Relaxed structures: LuPt2Al2

A uniaxial stress strained LuPt2Al2 along [110]. Positive strain is tensile. The atoms and the rest of the lattice relaxed, so that the only stress is the imposed one.

LuPt2Al2 (P4/nmm), relaxed in r2SCAN (VASP):
{"group": "P4/nmm", "origin": 2, "cell": {"a": 4.081, "c": 10.663}, "sites": [["Al", "2b", 0.25, 0.75, 0.5], ["Al", "2c", 0.25, 0.25, 0.1328], ["Lu", "2c", 0.25, 0.25, 0.7462], ["Pt", "2a", 0.25, 0.75, 0], ["Pt", "2c", 0.25, 0.25, 0.3599]]}

LuPt2Al2 (P4/nmm), relaxed in SG4 (VASP):
{"group": "P4/nmm", "origin": 2, "cell": {"a": 4.049, "c": 10.702}, "sites": [["Al", "2b", 0.25, 0.75, 0.5], ["Al", "2c", 0.25, 0.25, 0.1336], ["Lu", "2c", 0.25, 0.25, 0.7477], ["Pt", "2a", 0.25, 0.75, 0], ["Pt", "2c", 0.25, 0.25, 0.3596]]}

LuPt2Al2 (P4/nmm), -2% uniaxial strain along [110], relaxed in r2SCAN (VASP):
{"group": "Cmme", "cell": {"a": 5.656, "b": 5.787, "c": 10.769}, "sites": [["Al", "4b", 0.25, 0, 0.5], ["Al", "4g", 0, 0.25, 0.133], ["Lu", "4g", 0, 0.25, 0.747], ["Pt", "4a", 0.25, 0, 0], ["Pt", "4g", 0, 0.25, 0.359]]}

LuPt2Al2 (P4/nmm), -2% uniaxial strain along [110], relaxed in PBEsol (VASP):
{"group": "Cmme", "cell": {"a": 5.616, "b": 5.745, "c": 10.802}, "sites": [["Al", "4b", 0.25, 0, 0.5], ["Al", "4g", 0, 0.25, 0.1338], ["Lu", "4g", 0, 0.25, 0.7473], ["Pt", "4a", 0.25, 0, 0], ["Pt", "4g", 0, 0.25, 0.3585]]}

LuPt2Al2 (P4/nmm), -2% uniaxial strain along [110], relaxed in SG4 (VASP):
{"group": "Cmme", "cell": {"a": 5.612, "b": 5.738, "c": 10.814}, "sites": [["Al", "4b", 0.25, 0, 0.5], ["Al", "4g", 0, 0.25, 0.134], ["Lu", "4g", 0, 0.25, 0.7477], ["Pt", "4a", 0.25, 0, 0], ["Pt", "4g", 0, 0.25, 0.3585]]}

LuPt2Al2 (P4/nmm), -1% uniaxial strain along [110], relaxed in r2SCAN (VASP):
{"group": "Cmme", "cell": {"a": 5.714, "b": 5.779, "c": 10.715}, "sites": [["Al", "4b", 0.25, 0, 0.5], ["Al", "4g", 0, 0.25, 0.1329], ["Lu", "4g", 0, 0.25, 0.7468], ["Pt", "4a", 0.25, 0, 0], ["Pt", "4g", 0, 0.25, 0.3595]]}

LuPt2Al2 (P4/nmm), -1% uniaxial strain along [110], relaxed in PBEsol (VASP):
{"group": "Cmme", "cell": {"a": 5.673, "b": 5.738, "c": 10.747}, "sites": [["Al", "4b", 0.25, 0, 0.5], ["Al", "4g", 0, 0.25, 0.1337], ["Lu", "4g", 0, 0.25, 0.7473], ["Pt", "4a", 0.25, 0, 0], ["Pt", "4g", 0, 0.25, 0.359]]}

LuPt2Al2 (P4/nmm), -1% uniaxial strain along [110], relaxed in SG4 (VASP):
{"group": "Cmme", "cell": {"a": 5.669, "b": 5.732, "c": 10.758}, "sites": [["Al", "4b", 0.25, 0, 0.5], ["Al", "4g", 0, 0.25, 0.1338], ["Lu", "4g", 0, 0.25, 0.7477], ["Pt", "4a", 0.25, 0, 0], ["Pt", "4g", 0, 0.25, 0.359]]}

LuPt2Al2 (P4/nmm), +1% uniaxial strain along [110], relaxed in r2SCAN (VASP):
{"group": "Cmme", "cell": {"a": 5.765, "b": 5.829, "c": 10.609}, "sites": [["Al", "4b", 0.25, 0, 0.5], ["Al", "4g", 0, 0.25, 0.8673], ["Lu", "4g", 0, 0.25, 0.2548], ["Pt", "4a", 0.25, 0, 0], ["Pt", "4g", 0, 0.25, 0.6395]]}

LuPt2Al2 (P4/nmm), +1% uniaxial strain along [110], relaxed in PBEsol (VASP):
{"group": "Cmme", "cell": {"a": 5.723, "b": 5.788, "c": 10.642}, "sites": [["Al", "4b", 0.25, 0, 0.5], ["Al", "4g", 0, 0.25, 0.8666], ["Lu", "4g", 0, 0.25, 0.2527], ["Pt", "4a", 0.25, 0, 0], ["Pt", "4g", 0, 0.25, 0.6399]]}

LuPt2Al2 (P4/nmm), +1% uniaxial strain along [110], relaxed in SG4 (VASP):
{"group": "Cmme", "cell": {"a": 5.72, "b": 5.784, "c": 10.65}, "sites": [["Al", "4b", 0.25, 0, 0.5], ["Al", "4g", 0, 0.25, 0.8665], ["Lu", "4g", 0, 0.25, 0.2524], ["Pt", "4a", 0.25, 0, 0], ["Pt", "4g", 0, 0.25, 0.6398]]}

LuPt2Al2 (P4/nmm), +2% uniaxial strain along [110], relaxed in r2SCAN (VASP):
{"group": "Cmme", "cell": {"a": 5.758, "b": 5.887, "c": 10.551}, "sites": [["Al", "4b", 0.25, 0, 0.5], ["Al", "4g", 0, 0.25, 0.8678], ["Lu", "4g", 0, 0.25, 0.2548], ["Pt", "4a", 0.25, 0, 0], ["Pt", "4g", 0, 0.25, 0.639]]}

LuPt2Al2 (P4/nmm), +2% uniaxial strain along [110], relaxed in PBEsol (VASP):
{"group": "Cmme", "cell": {"a": 5.715, "b": 5.845, "c": 10.587}, "sites": [["Al", "4b", 0.25, 0, 0.5], ["Al", "4g", 0, 0.25, 0.8669], ["Lu", "4g", 0, 0.25, 0.2526], ["Pt", "4a", 0.25, 0, 0], ["Pt", "4g", 0, 0.25, 0.6393]]}

LuPt2Al2 (P4/nmm), +2% uniaxial strain along [110], relaxed in SG4 (VASP):
{"group": "Cmme", "cell": {"a": 5.713, "b": 5.841, "c": 10.596}, "sites": [["Al", "4b", 0.25, 0, 0.5], ["Al", "4g", 0, 0.25, 0.8667], ["Lu", "4g", 0, 0.25, 0.2525], ["Pt", "4a", 0.25, 0, 0], ["Pt", "4g", 0, 0.25, 0.6393]]}

LuPt2Al2 (P4/nmm), +2% uniaxial strain along [110], other dimensions held, relaxed in r2SCAN (VASP):
{"group": "Cmme", "cell": {"a": 5.772, "b": 5.887, "c": 10.663}, "sites": [["Al", "4b", 0.25, 0, 0.5], ["Al", "4g", 0, 0.25, 0.8678], ["Lu", "4g", 0, 0.25, 0.2541], ["Pt", "4a", 0.25, 0, 0], ["Pt", "4g", 0, 0.25, 0.6395]]}

LuPt2Al2 (P4/nmm), +2% uniaxial strain along [110], other dimensions held, relaxed in PBEsol (VASP):
{"group": "Cmme", "cell": {"a": 5.731, "b": 5.845, "c": 10.693}, "sites": [["Al", "4b", 0.25, 0, 0.5], ["Al", "4g", 0, 0.25, 0.867], ["Lu", "4g", 0, 0.25, 0.2531], ["Pt", "4a", 0.25, 0, 0], ["Pt", "4g", 0, 0.25, 0.6398]]}

LuPt2Al2 (P4/nmm), +2% uniaxial strain along [110], other dimensions held, relaxed in SG4 (VASP):
{"group": "Cmme", "cell": {"a": 5.727, "b": 5.841, "c": 10.702}, "sites": [["Al", "4b", 0.25, 0, 0.5], ["Al", "4g", 0, 0.25, 0.8669], ["Lu", "4g", 0, 0.25, 0.2529], ["Pt", "4a", 0.25, 0, 0], ["Pt", "4g", 0, 0.25, 0.6398]]}
